Relaxed structures: Ir5Rh

Films of Ir5Rh with (110) faces were cut to different thicknesses. Each has the bulk's composition, and bare surfaces. Indices refer to the conventional cell of the ordered crystal (Amm2). On the hexagonal axes of the simpler crystal in which Rh and Ir aren't told apart, (110) is of the type {11-22}. The in-plane lattice was held at the bulk's, and all atoms relaxed.

Ir5Rh (Amm2), relaxed in PBEsol:
{"group": "Amm2", "cell": {"a": 4.398, "b": 2.712, "c": 14.103}, "sites": [["Ir", "2a", 0, 0, 0.3335], ["Ir", "2a", 0, 0, 0.6674], ["Ir", "2b", 0.5, 0, 0.2217], ["Ir", "2b", 0.5, 0, 0.5557], ["Ir", "2b", 0.5, 0, 0.8904], ["Rh", "2a", 0, 0, 0.0003]]}

The (110) surface of Ir5Rh (Amm2), 3.5 Å film, relaxed in PBEsol:
18
Lattice="14.1029 0 0 0 5.1665 0 0 0 15.3081" pbc="T T F"
Ir 11.707 0.647 6.611
Ir 2.35 0.662 6.612
Rh 7.069 0.68 6.555
Ir 1.561 3.254 6.618
Ir 10.966 3.253 6.594
Ir 6.281 3.209 6.671
Ir 4.661 1.423 7.654
Ir 9.384 1.423 7.654
Rh 14.061 1.423 7.654
Ir 3.949 4.006 7.654
Ir 8.618 4.006 7.654
Ir 13.337 4.006 7.654
Ir 6.281 4.804 8.638
Ir 2.35 2.184 8.696
Ir 11.707 2.199 8.697
Ir 1.561 4.759 8.69
Ir 10.966 4.76 8.714
Rh 7.069 2.167 8.753

The (110) surface of Ir5Rh (Amm2), 4.6 Å film, relaxed in PBEsol:
24
Lattice="14.1029 0 0 0 5.1665 0 0 0 16.4621" pbc="T T F"
Rh 7.069 0.628 6.7
Ir 11.706 0.61 6.737
Ir 2.383 0.697 6.693
Ir 10.95 3.2 6.713
Ir 1.526 3.296 6.693
Ir 6.285 3.211 6.787
Rh 14.078 1.301 7.39
Ir 3.931 3.904 7.441
Ir 4.698 1.316 7.508
Ir 8.633 3.853 7.524
Ir 13.323 3.874 7.493
Ir 9.371 1.28 7.552
Ir 2.319 2.278 8.91
Ir 1.582 4.871 8.938
Ir 11.749 2.242 8.954
Ir 10.982 4.821 9.021
Ir 6.271 4.851 8.97
Rh 7.026 2.257 9.072
Ir 13.337 0.347 9.676
Ir 3.899 0.358 9.749
Ir 4.655 2.948 9.725
Ir 8.577 0.262 9.77
Rh 0.018 2.93 9.762
Ir 9.434 2.861 9.769

The (110) surface of Ir5Rh (Amm2), 5.8 Å film, relaxed in PBEsol:
30
Lattice="14.1029 0 0 0 5.1665 0 0 0 17.6162" pbc="T T F"
Rh 7.05 0.65 6.631
Ir 11.734 0.642 6.649
Ir 2.369 0.664 6.658
Ir 6.252 3.241 6.673
Ir 10.952 3.226 6.655
Ir 1.55 3.25 6.662
Ir 13.326 3.935 7.538
Rh 14.083 1.344 7.553
Ir 4.69 1.356 7.568
Ir 9.386 1.35 7.573
Ir 3.933 3.932 7.552
Ir 8.609 3.933 7.566
Ir 2.363 2.135 8.808
Rh 7.079 2.135 8.808
Ir 11.772 2.135 8.808
Ir 1.539 4.718 8.808
Ir 6.266 4.718 8.808
Ir 10.947 4.718 8.808
Ir 4.69 2.913 10.048
Ir 9.386 2.919 10.044
Ir 3.933 0.337 10.064
Ir 8.609 0.336 10.051
Ir 13.326 0.335 10.078
Rh 14.083 2.926 10.063
Ir 6.252 1.028 10.943
Ir 1.55 1.019 10.954
Ir 10.952 1.043 10.961
Ir 2.369 3.605 10.958
Rh 7.05 3.62 10.986
Ir 11.734 3.627 10.967

The (110) surface of Ir5Rh (Amm2), 6.9 Å film, relaxed in PBEsol:
36
Lattice="14.1029 0 0 0 5.1665 0 0 0 18.7702" pbc="T T F"
Rh 7.049 0.687 6.648
Ir 2.363 0.72 6.662
Ir 11.719 0.674 6.669
Ir 1.554 3.306 6.668
Ir 6.267 3.28 6.693
Ir 10.959 3.261 6.675
Rh 14.08 1.391 7.54
Ir 4.698 1.412 7.577
Ir 9.391 1.38 7.596
Ir 3.93 3.993 7.562
Ir 8.608 3.962 7.598
Ir 13.318 3.976 7.559
Rh 7.091 2.135 8.85
Ir 11.781 2.135 8.839
Ir 2.38 2.17 8.819
Ir 6.241 4.737 8.834
Ir 10.932 4.717 8.846
Ir 1.516 4.757 8.82
Ir 8.568 0.223 9.95
Ir 13.293 0.244 9.936
Ir 3.881 0.264 9.924
Rh 0.039 2.846 9.92
Ir 4.73 2.846 9.931
Ir 9.431 2.81 9.951
Ir 1.556 1.019 11.173
Ir 6.266 1.004 11.211
Ir 10.982 0.988 11.208
Ir 2.34 3.601 11.175
Rh 7.028 3.59 11.23
Ir 11.749 3.569 11.193
Ir 3.908 1.72 12.096
Ir 8.606 1.674 12.102
Ir 13.319 1.701 12.077
Ir 4.668 4.307 12.102
Ir 9.415 4.261 12.108
Rh 14.1 4.294 12.122
